Relaxed structures: In3Ga2P5

In In3Ga2P5, every In atom was replaced by Al or Sb. Each began in the structure of In3Ga2P5, and the atoms and the lattice relaxed within its symmetry.

Al3Ga2P5 (R3m), relaxed in PBEsol (VASP):
{"group": "R3m", "cell": {"a": 3.859, "c": 47.264}, "sites": [["Al", "3a", 0, 0, 0.4], ["Al", "3a", 0, 0, 0.8002], ["Al", "3a", 0, 0, 0.9997], ["Ga", "3a", 0, 0, 0.2002], ["Ga", "3a", 0, 0, 0.5998], ["P", "3a", 0, 0, 0.0499], ["P", "3a", 0, 0, 0.25], ["P", "3a", 0, 0, 0.4502], ["P", "3a", 0, 0, 0.6497], ["P", "3a", 0, 0, 0.8503]]}
